Relaxed structures: CdI3

In CdI3, one I atom in 36 (site 2 of 4) was replaced by Cl, Se or Br. All runs used one cell of 48 atoms, in which the atoms and the lattice relaxed.

CdI3 (C2), relaxed in r2SCAN:
{"group": "C2", "cell": {"a": 13.116, "b": 6.913, "c": 9.425, "beta": 120.53}, "sites": [["Cd", "4c", 0.1897, 0.9962, 0.0851], ["I", "2a", 0, 0.7408, 0], ["I", "2b", 0, 0.7335, 0.5], ["I", "4c", 0.1168, 0.2446, 0.8135], ["I", "4c", 0.2418, 0.2365, 0.3565]]}

CdI3 (C2), relaxed in HSE06 (doubtful: it relaxed to a cell whose proportions differ from the given one's by over 8%):
{"group": "C2", "cell": {"a": 13.796, "b": 6.783, "c": 10.511, "beta": 123.03}, "sites": [["Cd", "4c", 0.1904, 0.002, 0.0833], ["I", "2a", 0, 0.7561, 0], ["I", "2b", 0, 0.7205, 0.5], ["I", "4c", 0.1222, 0.25, 0.834], ["I", "4c", 0.2493, 0.2241, 0.3428]]}

Cl substituting for I (site 2 of 4) in CdI3 (C2), 1 in 36, relaxed in r2SCAN:
48
Lattice="13.1624 0 0.4393 1.4097 10.3728 8.0469 1.4097 -10.3728 8.0469" pbc="T T T"
Cd 2.093 -0.021 0.904
I 4.092 -1.811 1.743
I 10.682 1.731 1.977
I 1.543 1.628 3.129
I 7.888 -1.897 3.175
Cl 3.995 1.583 4.133
I 10.577 -1.901 4.353
I 6.448 1.628 5.138
I 6.649 -5.363 5.396
I 13.265 -1.897 5.531
I 13.249 5.191 5.567
I 3.899 -1.811 6.524
I 3.92 5.178 6.558
I 10.471 1.731 6.729
I 10.502 -5.274 6.859
Cd 5.898 -0.021 7.363
Cd 5.915 6.904 7.546
Cd 5.936 -6.963 7.614
Cd 12.525 -3.521 7.724
Cd 12.507 3.441 7.66
I 1.415 1.657 7.899
I 1.424 -5.26 8.084
I 7.983 -1.763 8.109
I 7.977 5.113 8.23
I 7.986 -8.716 8.415
I 14.581 8.61 8.643
Cd 3.465 3.409 8.699
Cd 3.486 -3.469 8.767
Cd 10.041 -0.013 8.9
Cd 10.038 6.852 9.029
Cd 10.056 -6.931 9.093
I 5.51 1.685 9.565
I 5.481 -5.195 9.756
I 12.057 -1.732 9.845
I 12.061 5.099 9.893
I 2.767 -1.74 10.886
I 2.751 5.009 10.918
I 9.347 1.622 11.103
I 9.314 -5.182 11.186
I 5.405 -1.757 12.18
I 5.405 4.98 12.18
I 11.986 -5.179 12.4
I 11.986 1.595 12.4
I 8.043 -1.74 13.475
I 14.625 1.622 13.697
I 5.3 1.685 14.795
I 11.916 -1.732 14.955
Cd 13.932 -0.013 15.9

Cl substituting for I (site 2 of 4) in CdI3 (C2), 1 in 36, relaxed in PBEsol:
48
Lattice="12.8721 0 0.3072 1.2992 10.0026 8.0071 1.2992 -10.0026 8.0071" pbc="T T T"
Cd 2.029 -0.02 0.852
I 4.054 -1.739 1.698
I 10.509 1.684 1.878
I 7.651 -1.788 3.028
I 1.451 1.612 3.042
Cl 3.868 1.558 4.08
I 10.304 -1.814 4.234
I 6.284 1.612 5.118
I 6.496 -5.135 5.341
I 12.956 -1.788 5.439
I 12.94 5.031 5.472
I 3.681 -1.739 6.463
I 3.692 5.013 6.491
I 10.098 1.684 6.59
I 10.147 -5.07 6.703
Cd 5.706 -0.02 7.308
Cd 5.753 -6.716 7.526
Cd 12.159 3.312 7.537
Cd 5.732 6.65 7.458
Cd 12.187 -3.394 7.597
I 1.292 1.494 7.883
I 7.733 -1.804 7.99
I 7.729 4.825 8.108
I 7.742 -8.508 8.285
I 14.178 -5.177 8.367
I 14.173 8.198 8.485
Cd 3.281 3.286 8.642
Cd 3.303 -3.352 8.709
Cd 9.718 -0.016 8.771
Cd 9.748 -6.691 8.938
Cd 9.72 6.609 8.878
I 5.348 1.634 9.522
I 5.343 -4.99 9.677
I 11.754 -1.658 9.734
I 11.759 4.933 9.772
I 2.55 -1.656 10.803
I 2.538 4.868 10.827
I 8.991 1.595 10.943
I 8.966 -4.972 11.003
I 5.167 -1.687 12.087
I 5.167 4.822 12.087
I 11.603 -4.989 12.241
I 11.603 1.553 12.241
I 7.783 -1.656 13.372
I 14.215 1.595 13.539
I 11.452 -1.658 14.748
I 4.986 1.634 14.653
Cd 13.488 -0.016 15.711

Cl substituting for I (site 2 of 4) in CdI3 (C2), 1 in 36, relaxed in HSE06 (doubtful: it relaxed to a cell whose proportions differ from the given one's by over 8%):
48
Lattice="13.7862 0 -0.1286 1.1052 10.167 8.7718 1.1052 -10.167 8.7718" pbc="T T T"
Cd 2.185 0.006 0.868
I 4.294 -1.746 1.498
I 11.155 1.734 1.451
I 8.317 -1.941 2.938
I 1.643 1.467 3.217
I 10.892 -1.954 4.289
I 10.892 4.998 4.289
Cl 3.999 1.423 4.354
I 6.355 1.467 5.49
I 13.468 -1.941 5.641
I 13.455 5.013 5.664
I 6.545 -5.346 5.761
I 10.629 1.734 7.128
I 10.631 -5.124 7.228
I 3.704 -1.746 7.209
I 3.721 5.141 7.24
I 10.64 8.502 7.269
I 3.697 -8.472 7.431
Cd 5.814 0.006 7.84
Cd 12.748 -3.411 7.937
Cd 12.753 3.42 7.881
Cd 5.85 6.814 8.006
Cd 5.844 -6.777 8.089
I 8.011 -1.629 8.512
I 1.118 1.718 8.65
I 8 5.103 8.63
I 14.89 -5.064 8.721
I 7.985 -8.449 8.83
I 14.879 8.537 8.839
Cd 10.141 0.033 9.315
Cd 3.259 3.39 9.391
Cd 10.141 6.756 9.414
Cd 10.137 -6.747 9.469
Cd 3.253 -3.353 9.473
I 5.406 1.695 10.049
I 12.249 -1.665 10.082
I 12.259 5.043 10.123
I 5.383 -5.026 10.24
I 9.465 1.508 11.624
I 9.434 -5.154 11.687
I 2.569 -1.763 11.7
I 2.558 4.821 11.718
I 5.104 -1.788 13.126
I 11.997 1.473 13.061
I 5.104 4.787 13.126
I 14.53 1.508 14.499
I 7.64 -1.763 14.552
Cd 13.853 0.033 16.808

Se substituting for I (site 2 of 4) in CdI3 (C2), 1 in 36, spin-polarized, relaxed in r2SCAN:
48
Lattice="13.2045 0 0.4385 1.4125 10.3567 8.0717 1.4125 -10.3567 8.0717" pbc="T T T"
Cd 2.092 0.016 0.81
I 4.105 -1.782 1.639
I 10.692 1.706 1.924
I 7.944 -1.855 3.131
I 1.489 1.579 3.089
Se 4.007 1.222 4.145
I 10.61 -1.867 4.365
I 10.61 5.127 4.365
I 6.525 1.579 5.202
I 6.656 -5.267 5.42
I 13.275 -1.855 5.598
I 13.281 5.129 5.584
I 3.941 5.125 6.567
I 3.91 -1.782 6.652
I 10.528 1.706 6.805
I 10.526 -5.227 6.884
Cd 5.923 0.016 7.481
Cd 5.948 6.869 7.507
Cd 5.96 -6.929 7.598
Cd 12.554 3.424 7.722
Cd 12.55 -3.495 7.784
I 1.415 1.66 8.019
I 1.43 8.608 8.146
I 7.998 -1.748 8.217
I 8.018 5.11 8.243
I 8.013 -8.697 8.343
I 14.614 -5.247 8.558
Cd 3.467 3.428 8.765
Cd 3.479 -3.487 8.856
Cd 10.07 -0.008 8.989
Cd 10.081 6.861 9.017
Cd 10.077 -6.933 9.079
I 5.517 1.726 9.668
I 5.486 -5.232 9.796
I 12.082 -1.737 9.93
I 12.106 5.13 9.917
I 2.772 5.09 10.942
I 2.754 -1.772 10.983
I 9.351 -5.227 11.217
I 9.37 1.657 11.169
I 5.42 -1.778 12.217
I 5.42 5.066 12.217
I 12.022 1.634 12.436
I 8.085 -1.772 13.451
I 14.674 1.657 13.704
I 5.323 1.726 14.766
I 11.962 -1.737 14.942
Cd 13.974 -0.008 15.884

Se substituting for I (site 2 of 4) in CdI3 (C2), 1 in 36, spin-polarized, relaxed in PBEsol:
48
Lattice="12.9247 0 0.2983 1.298 9.9732 8.0393 1.298 -9.9732 8.0393" pbc="T T T"
Cd 2.042 0.024 0.752
I 4.086 -1.684 1.608
I 10.526 1.671 1.817
I 7.707 -1.734 2.998
I 1.434 1.548 3.024
Se 3.88 1.044 4.094
I 10.343 -1.765 4.243
I 10.343 4.951 4.243
I 6.326 1.548 5.165
I 6.507 -5.028 5.359
I 12.978 -1.734 5.489
I 12.976 4.975 5.492
I 3.705 4.952 6.514
I 3.674 -1.684 6.58
I 10.176 -5.011 6.718
I 10.159 1.671 6.67
Cd 5.718 0.024 7.436
Cd 5.784 -6.669 7.505
Cd 5.749 6.607 7.452
Cd 12.226 -3.361 7.638
Cd 12.213 3.303 7.604
I 7.74 -1.781 8.091
I 7.764 4.815 8.149
I 1.318 8.192 8.136
I 7.773 -8.475 8.216
I 14.21 1.498 8.31
I 14.219 -5.159 8.377
Cd 3.274 3.304 8.723
Cd 3.309 -3.366 8.776
Cd 9.771 -6.67 8.922
Cd 9.75 -0.011 8.853
Cd 9.757 6.612 8.889
I 5.354 1.683 9.633
I 5.353 -5.021 9.714
I 11.787 -1.662 9.801
I 11.808 4.963 9.808
I 2.544 -1.693 10.888
I 2.551 4.945 10.869
I 9.007 -4.999 11.034
I 9.015 1.613 11.015
I 5.178 -1.714 12.134
I 5.178 4.907 12.134
I 11.64 1.577 12.283
I 7.812 -1.693 13.379
I 14.266 1.613 13.55
I 5.002 1.683 14.634
I 11.494 -1.662 14.764
Cd 13.531 -0.011 15.712

Br substituting for I (site 2 of 4) in CdI3 (C2), 1 in 36, relaxed in r2SCAN:
48
Lattice="13.1362 0 0.4795 1.4342 10.3817 8.0772 1.4342 -10.3817 8.0772" pbc="T T T"
Cd 2.076 -0.024 0.853
I 4.079 -1.796 1.725
I 10.657 1.717 1.971
I 1.464 1.637 3.056
I 7.893 -1.868 3.19
Br 4.001 1.603 4.158
I 10.569 -1.878 4.398
I 10.569 5.155 4.398
I 6.539 1.637 5.261
I 6.656 -5.336 5.42
I 13.246 -1.868 5.607
I 13.235 5.162 5.631
I 3.924 -1.796 6.592
I 3.936 5.168 6.614
I 10.481 1.717 6.825
I 10.506 -5.262 6.905
Cd 5.927 -0.024 7.464
Cd 5.949 -6.963 7.621
Cd 5.933 6.903 7.58
Cd 12.522 -3.511 7.791
Cd 12.508 3.439 7.752
I 1.437 1.662 7.981
I 1.444 -5.26 8.098
I 7.997 -1.777 8.221
I 7.992 5.122 8.297
I 8 -8.72 8.414
I 14.576 8.605 8.653
Cd 3.504 -3.479 8.814
Cd 3.487 3.418 8.773
Cd 10.053 -0.02 9.002
Cd 10.065 -6.942 9.122
Cd 10.051 6.871 9.083
I 5.518 1.687 9.66
I 5.5 -5.214 9.78
I 12.067 -1.747 9.936
I 12.067 5.12 9.968
I 2.791 -1.773 10.953
I 2.781 5.046 10.974
I 9.338 -5.22 11.243
I 9.357 1.628 11.194
I 5.435 -1.791 12.236
I 5.435 5.02 12.236
I 12.003 1.603 12.475
I 8.08 -1.773 13.518
I 14.649 1.628 13.757
I 5.353 1.687 14.811
I 11.94 -1.747 15.015
Cd 13.954 -0.02 15.949

Br substituting for I (site 2 of 4) in CdI3 (C2), 1 in 36, relaxed in PBEsol:
48
Lattice="12.8485 0 0.3494 1.3245 10.0092 8.0309 1.3245 -10.0092 8.0309" pbc="T T T"
Cd 2.011 -0.024 0.806
I 4.041 -1.72 1.687
I 10.482 1.669 1.875
I 7.656 -1.761 3.048
I 1.37 1.616 2.975
Br 3.874 1.568 4.103
I 10.299 -1.791 4.277
I 10.299 4.977 4.277
I 6.379 1.616 5.231
I 6.503 -5.106 5.365
I 12.941 -1.761 5.507
I 12.931 5.002 5.528
I 3.708 -1.72 6.519
I 3.714 4.999 6.536
I 10.152 -5.057 6.746
I 10.115 1.669 6.68
Cd 5.737 -0.024 7.4
Cd 5.765 -6.715 7.532
Cd 5.749 6.65 7.493
Cd 12.167 3.309 7.621
Cd 12.188 -3.385 7.656
I 1.319 1.498 7.954
I 1.33 -5.176 8.06
I 7.747 -1.818 8.105
I 7.743 4.833 8.176
I 7.755 -8.511 8.282
I 14.175 8.191 8.481
Cd 3.324 -3.36 8.744
Cd 3.308 3.294 8.704
Cd 9.733 -0.023 8.866
Cd 9.734 6.625 8.93
Cd 9.755 -6.7 8.965
I 5.361 1.638 9.606
I 5.359 -5.01 9.701
I 11.769 -1.673 9.816
I 11.77 4.952 9.84
I 2.579 -1.683 10.856
I 2.571 4.903 10.871
I 9.004 1.603 11.025
I 8.991 -5.007 11.058
I 5.199 -1.716 12.134
I 5.199 4.862 12.134
I 11.623 1.563 12.308
I 7.819 -1.683 13.412
I 14.242 1.603 13.592
I 5.036 1.638 14.661
I 11.477 -1.673 14.801
Cd 13.514 -0.023 15.751
